Relaxed structures: TlMnF3

A uniaxial stress strained TlMnF3 along [001]. Positive strain is tensile. The atoms and the rest of the lattice relaxed, so that the only stress is the imposed one.

TlMnF3 (Pm-3m), spin-polarized, relaxed in PBEsol (VASP):
{"group": "Pm-3m", "cell": {"a": 4.207}, "sites": [["F", "3c", 0, 0.5, 0.5], ["Mn", "1b", 0.5, 0.5, 0.5], ["Tl", "1a", 0, 0, 0]]}

TlMnF3 (Pm-3m), -2% uniaxial strain along [001], spin-polarized, relaxed in PBEsol (VASP):
{"group": "P4/mmm", "cell": {"a": 4.234, "c": 4.123}, "sites": [["F", "1c", 0.5, 0.5, 0], ["F", "2e", 0, 0.5, 0.5], ["Mn", "1d", 0.5, 0.5, 0.5], ["Tl", "1a", 0, 0, 0]]}

TlMnF3 (Pm-3m), -1% uniaxial strain along [001], spin-polarized, relaxed in PBEsol (VASP):
{"group": "P4/mmm", "cell": {"a": 4.22, "c": 4.165}, "sites": [["F", "1c", 0.5, 0.5, 0], ["F", "2e", 0, 0.5, 0.5], ["Mn", "1d", 0.5, 0.5, 0.5], ["Tl", "1a", 0, 0, 0]]}

TlMnF3 (Pm-3m), +1% uniaxial strain along [001], spin-polarized, relaxed in PBEsol (VASP):
{"group": "P4/mmm", "cell": {"a": 4.194, "c": 4.249}, "sites": [["F", "1c", 0.5, 0.5, 0], ["F", "2e", 0, 0.5, 0.5], ["Mn", "1d", 0.5, 0.5, 0.5], ["Tl", "1a", 0, 0, 0]]}

TlMnF3 (Pm-3m), +2% uniaxial strain along [001], spin-polarized, relaxed in PBEsol (VASP):
{"group": "P4/mmm", "cell": {"a": 4.181, "c": 4.291}, "sites": [["F", "1c", 0.5, 0.5, 0], ["F", "2e", 0, 0.5, 0.5], ["Mn", "1d", 0.5, 0.5, 0.5], ["Tl", "1a", 0, 0, 0]]}

TlMnF3 (Pm-3m), +2% uniaxial strain along [001], other dimensions held, spin-polarized, relaxed in PBEsol (VASP):
{"group": "P4/mmm", "cell": {"a": 4.207, "c": 4.291}, "sites": [["F", "1c", 0.5, 0.5, 0], ["F", "2e", 0, 0.5, 0.5], ["Mn", "1d", 0.5, 0.5, 0.5], ["Tl", "1a", 0, 0, 0]]}
